Eu3In4Si6 (P-3m1)

The starting structure is that of Ce3Al4Si6 (P-3m1), with Ce replaced by Eu, and Al replaced by In.

VASP relaxed the atoms and the lattice in PBE+U, with PBE PAW potentials (Si, In_d, Eu), a 520 eV cutoff, Gaussian smearing of 0.1 eV, U = 6 eV on Eu f and 7×7×2 k-points along the computed cell's own vectors. The spins are collinear and spin–orbit coupling is left out, so no moment has an orbital part. An atom's moment is the part within a sphere round it, so the atoms' moments needn't add up to the cell's. In a test, a search of spin orders like the one below ended with antiparallel spins for three in four known antiferromagnets, and with parallel ones for seven in eight ferromagnets.

Computing times, on virtual CPUs of a shared Intel Xeon server
Method | k-points | Work | Runs | Total CPU time
PBE+U (VASP) | 7×7×2 | 1 cell of 13 atoms, relaxed | 9 | 100 h
A total includes any relaxation, mostly from another method's geometry, and further runs for band edges, spin states, other properties or references, whose cells and meshes can differ.

The PBE+U formation energy is against the pure elements, each relaxed by the same method, and has no fitted corrections. In a test on known compounds, such values lay typically 0.05 eV per atom from measured enthalpies, and over 0.18 in one case of ten. It doesn't show whether the crystal is stable against other compounds.

Net spin moment of the 13-atom cell: PBE+U gives 21.12 μB
Formation energy: PBE+U gives −0.189 eV/atom
Volume: PBE+U gives 24.95 Å³ per atom

In PBE+U the state given has parallel spins, and no gap or one of under 0.1 eV. Its spins started with sizes of 7 μB on Eu. The crystal was first relaxed from a start with parallel spins, and two other patterns of signs were then tried at that geometry. The first state is the one given. The nearest other had antiparallel spins that cancel, and lay within 1 meV per atom of Eu of it, above or below. So small a difference leaves the true order open. The relaxation kept the symmetry of the atoms and their starting spins. Any distortions of under 0.02 Å were then averaged out.

The crystal is trigonal, P-3m1 (No. 164), with a = 4.387 Å, c = 19.459 Å. These and the sites are of the conventional cell, and the computed one has 13 atoms.

Element | Site | Position | Spin moment in PBE+U (μB)
Si | 2d | 1/3, 2/3, 0.0113 | −0.01
Si | 2d | 2/3, 1/3, 0.2117 | −0.02
Si | 2d | 1/3, 2/3, 0.4035 | −0.02
In | 2d | 1/3, 2/3, 0.2520 | −0.01
In | 2d | 2/3, 1/3, 0.3612 | −0.01
Eu | 2c | 0, 0, 0.1134 | 6.72
Eu | 1b | 0, 0, 1/2 | 6.72